Relaxed structures: AuAg2Te2

Biaxial strain was applied to AuAg2Te2 in the (010) plane. Positive strain is tensile. Indices refer to the conventional cell of the ordered crystal (C2/m). The atoms and the rest of the lattice relaxed, so that the only stress is the imposed one.

AuAg2Te2 (C2/m), -2.4% biaxial strain in the (010) plane, relaxed in PBEsol (VASP):
{"group": "C2/m", "cell": {"a": 11.393, "b": 5.054, "c": 8.968, "beta": 119.49}, "sites": [["Ag", "4i", 0.1242, 0, 0.4871], ["Ag", "4i", 0.1944, 0.5, 0.1499], ["Au", "4i", 0.2042, 0.5, 0.6733], ["Te", "4i", 0.0516, 0.5, 0.3285], ["Te", "4i", 0.1285, 0, 0.9876]]}

AuAg2Te2 (C2/m), -1.2% biaxial strain in the (010) plane, relaxed in PBEsol (VASP):
{"group": "C2/m", "cell": {"a": 11.533, "b": 5.016, "c": 9.078, "beta": 119.49}, "sites": [["Ag", "4i", 0.1263, 0, 0.4883], ["Ag", "4i", 0.196, 0.5, 0.1521], ["Au", "4i", 0.2025, 0.5, 0.6731], ["Te", "4i", 0.053, 0.5, 0.3308], ["Te", "4i", 0.1295, 0, 0.9907]]}

AuAg2Te2 (C2/m), +1.2% biaxial strain in the (010) plane, relaxed in PBEsol (VASP):
{"group": "C2/m", "cell": {"a": 11.813, "b": 4.932, "c": 9.298, "beta": 119.49}, "sites": [["Ag", "4i", 0.151, 0, 0.4904], ["Ag", "4i", 0.1967, 0.5, 0.1543], ["Au", "4i", 0.1959, 0.5, 0.6768], ["Te", "4i", 0.0528, 0.5, 0.3372], ["Te", "4i", 0.1289, 0, 0.9948]]}

AuAg2Te2 (C2/m), +2.4% biaxial strain in the (010) plane, relaxed in PBEsol (VASP) (doubtful):
{"group": "C2/m", "cell": {"a": 11.953, "b": 4.885, "c": 9.409, "beta": 119.49}, "sites": [["Ag", "4i", 0.1603, 0, 0.4904], ["Ag", "4i", 0.1977, 0.5, 0.1568], ["Au", "4i", 0.1932, 0.5, 0.678], ["Te", "4i", 0.0521, 0.5, 0.3402], ["Te", "4i", 0.1285, 0, 0.9973]]}

AuAg2Te2 (C2/m), +2.4% biaxial strain in the (010) plane, other dimensions held, relaxed in PBEsol (VASP):
{"group": "C2/m", "cell": {"a": 11.953, "b": 4.982, "c": 9.409, "beta": 119.49}, "sites": [["Ag", "4i", 0.1573, 0, 0.4899], ["Ag", "4i", 0.1985, 0.5, 0.1567], ["Au", "4i", 0.194, 0.5, 0.677], ["Te", "4i", 0.0543, 0.5, 0.342], ["Te", "4i", 0.1307, 0, 0.0006]]}
